Relaxed structures: Bi4SeS

In Bi4SeS, every Bi atom was replaced by As, Mo or Sb. Each began in the structure of Bi4SeS, and the atoms and the lattice relaxed within its symmetry.

Sb4SeS (P-3m1), held on the lattice of Bi4SeS, relaxed in rev-vdW-DF2 (Quantum ESPRESSO):
{"group": "P-3m1", "cell": {"a": 4.172, "c": 23.949}, "sites": [["S", "2c", 0, 0, 0.3695], ["Sb", "2c", 0, 0, 0.1303], ["Sb", "2d", "1/3", "2/3", 0.4661], ["Sb", "2d", "1/3", "2/3", 0.6932], ["Sb", "2d", "1/3", "2/3", 0.9378], ["Se", "2d", "1/3", "2/3", 0.2382]]}
